Tetragonal In6TeSe2S12 from first principles

This crystal was derived from In2TeS4 (I4/m) by replacing 66.7% of the Te by Se in an ordered pattern.

VASP relaxed the cell in HSE06, with PBE PAW potentials (S, Se, In_d, Te_GW), a 450 eV cutoff, Gaussian smearing of 0.02 eV, 25% exact exchange screened at 0.2 1/Å, and energies, forces and stresses corrected to twice the k-points along each axis by r2SCAN's change. A copy was also relaxed with r2SCAN (VASP) and the machine-learned potential PET-OMat-S.

Computing times, on virtual CPUs of a shared Intel Xeon server
Method | k-points | One run
HSE06 (VASP) | 2×2×2 | 4.7 min on 16 CPUs
r2SCAN (VASP) | 3×3×3 | 6.9 min on 2 CPUs
mBJ (VASP) | 3×3×3 | 7.3 min on 2 CPUs
LMBJ (VASP) | 3×3×3 | 7.1 min on 2 CPUs
B3LYP (VASP) | 2×2×2 | 3.8 min on 16 CPUs
PET-OMat-S | n/a | under 1 s on 1 CPU
One run is the wall time to compute the 21-atom cell from scratch, at fixed geometry with those k-points, plus any analysis of its bands, orbitals and charges, which differs between methods. Semilocal runs correct the energies, forces and stresses of HSE06 (VASP) for a coarse k-mesh, and a single run's time leaves them out.

Spin-orbit coupling is left out of the properties listed below, though the crystal holds Te. The formation energy's elemental references include the S8 molecule. The HSE06 k-mesh is coarse, which can put its gap about 0.05 eV off.

Property | HSE06 | r2SCAN | PET-OMat-S
Band gap (eV) | 2.38 | 1.76 | n/a
Formation energy (eV/atom) | −0.376 | −0.467 | −0.339
Volume per atom (Å³) | 25.86 | 25.39 | 26.83
Harmonic-mean electron mass (m_e) | n/a | 0.303 | n/a
Harmonic-mean hole mass (m_e) | n/a | 1.59 | n/a

In HSE06 the gap is indirect; the valence edge is mainly Te p and S p. LMBJ in the program VASP disagrees on the harmonic-mean hole mass, giving 2.35 m_e.

At 0 K, PET-OMat-S finds it unstable against strain. Its HSE06 energy of mixing from In2TeS4 and In2SeS4 in the I4/m structure is +3 meV/atom.

{"space_group": "I4/m (No. 87)", "abc_angstrom": [7.291, 7.291, 20.425], "angles": [90, 90, 90], "sites": [["S", "16i", 0.1597, 0.3072, 0.1669], ["S", "8h", 0.3271, 0.1772, 0], ["In", "8g", 0, 0.5, 0.0837], ["In", "4d", 0, 0.5, 0.25], ["Se", "4e", 0, 0, 0.1667], ["Te", "2b", 0, 0, 0.5]]}